Tetragonal SrB12Si from first principles

SrB12Si was modelled from BaB12Si (P4/mmm; itself made from BaB6 by substitution) by replacing Ba by Sr.

How was it computed?
GPAW relaxed the cell in PBEsol, with GPAW's PBE PAW data sets, plane waves to 500 eV, Gaussian smearing of 0.1 eV. A copy was also relaxed with the machine-learned potential SevenNet-l3i5.

Computing times, on virtual CPUs of a shared server
Method | k-points | One run
PBEsol (GPAW) | 7×7×4 | 98 s on 2 CPUs
SevenNet-l3i5 | n/a | 1.1 s on 1 CPU
One run is the wall time to compute the 14-atom cell from scratch, at fixed geometry with those k-points, plus any analysis of its bands, orbitals and charges, which differs between methods.

A machine-learned potential finds that this structure, once disturbed, distorts and gains at least 89 meV per atom.

Where are the atoms?
The crystal is tetragonal (P4/mmm). Its primitive cell in fractional coordinates:
a, b, c = 4.147, 4.147, 8.285 Å; α, β, γ = 90°, 90°, 90°
B 0.5 0.5 0.0996
B 0.5 0.7984 0.2475
B 0.5 0.2016 0.2475
B 0.2016 0.5 0.2475
B 0.7984 0.5 0.2475
B 0.5 0.5 0.398
B 0.5 0.5 0.602
B 0.5 0.7984 0.7525
B 0.5 0.2016 0.7525
B 0.2016 0.5 0.7525
B 0.7984 0.5 0.7525
B 0.5 0.5 0.9004
Si 0 0 0
Sr 0 0 0.5

What does the calculation predict?
Property | PBEsol | SevenNet-l3i5
Band gap (eV) | 0.11 | n/a
Formation energy (eV/atom) | 0.020 | 0.003
Volume per atom (Å³) | 10.18 | 10.34

The PBEsol gap is so narrow that the bands may be crossed or inverted.

What is known of its stability?
At 0 K, SevenNet-l3i5 finds it unstable against strain.